Magnetic moments of Na2MgNiF7 (Imma)

The starting structure is that of Na2MgCrF7 (Imma), with Cr replaced by Ni.

VASP relaxed the atoms and the lattice in PBE+U, with PBE PAW potentials (F, Na_pv, Mg, Ni_pv), a 520 eV cutoff, Gaussian smearing of 0.05 eV, U = 6.2 eV on Ni d and 4×4×4 k-points along the computed cell's own vectors. r2SCAN was run once at that geometry, with no U, from the same starting spins. The spins are collinear and spin–orbit coupling is left out, so no moment has an orbital part. An atom's moment is the part within a sphere round it, so the atoms' moments needn't add up to the cell's. In a test, such moments on V to Ni lay typically 0.2 to 0.4 μB from measured ordered moments. In a test, a search of spin orders like the one below ended with antiparallel spins for three in four known antiferromagnets, and with parallel ones for seven in eight ferromagnets.

Computing times, on virtual CPUs of a shared server
Method | k-points | Work | Runs | Total CPU time
PBE+U (VASP) | 4×4×4 | 1 cell of 22 atoms, relaxed | 8 | 20 h
r2SCAN (VASP) | 4×4×4 | 1 cell of 22 atoms, fixed geometry | 1 | 1.9 h
A total includes any relaxation, mostly from another method's geometry, and further runs for band edges, spin states, other properties or references, whose cells and meshes can differ.

The PBE+U formation energy is against the pure elements, each relaxed by the same method but with no U on Ni. It includes the fitted corrections of Wang et al. (2021) that the Materials Project uses: −0.462 eV for each F and −2.541 eV for each Ni. In a test on known compounds, such values lay typically 0.05 eV per atom from measured enthalpies, and over 0.18 in one case of ten. It doesn't show whether the crystal is stable against other compounds.

The crystal is orthorhombic (Imma). Its 22-atom cell in extended XYZ format, in Å:
22
Lattice="-3.6058 5.1272 3.7553 3.6058 -5.1272 3.7553 3.6058 5.1272 -3.7553" pbc="T T T"
F 0 0.926 5.459
F 3.606 -0.926 1.703
F 1.414 1.181 3.261
F -1.414 3.946 3.261
F 1.414 3.946 3.261
F 2.192 6.308 -0.494
F 1.414 -1.181 4.249
F 2.192 1.181 0.494
F 5.02 1.181 0.494
F 2.192 3.946 0.494
F 3.606 2.564 2.621
F 3.606 4.202 -1.703
F 0 6.053 2.052
F 0 2.564 1.135
Na 0 0 0
Na 0 5.127 0
Na 1.803 -2.564 1.878
Na 1.803 2.564 -1.878
Mg -1.803 2.564 1.878
Mg 1.803 2.564 1.878
Ni 0 0 3.755
Ni 3.606 0 0

Spin moments in μB, in the same order of atoms:
PBE+U: 0.10 −0.10 0.09 −0.09 −0.09 0.09 0.09 −0.09 −0.09 0.09 0.00 0.10 −0.10 0.00 0.00 0.00 0.00 0.00 0.00 0.00 2.34 −2.34
r2SCAN: 0.00 0.00 0.00 0.00 0.00 0.00 0.00 0.00 0.00 0.00 0.00 0.00 0.00 0.00 0.00 0.00 0.00 0.00 0.00 0.00 1.00 −1.00

Net spin moment of the 22-atom cell: PBE+U gives 0.00 μB, r2SCAN gives 0.00 μB
Formation energy: PBE+U gives −2.878 eV/atom
Volume: PBE+U gives 12.62 Å³ per atom

In PBE+U the state given has antiparallel spins that cancel, and a gap at the computed k-points. Its spins started with sizes of 1 μB on Ni. The crystal was first relaxed from a start with parallel spins, and one other pattern of signs was then tried at that geometry. That lay 1 meV per atom of Ni below the first state, so it was relaxed in its turn and is the one given. The first had parallel spins, with a net moment of 6.00 μB for this cell. So small a difference leaves the true order open. The relaxation kept the symmetry of the atoms and their starting spins. Any distortions of under 0.02 Å were then averaged out. r2SCAN reached another spin state than PBE+U did.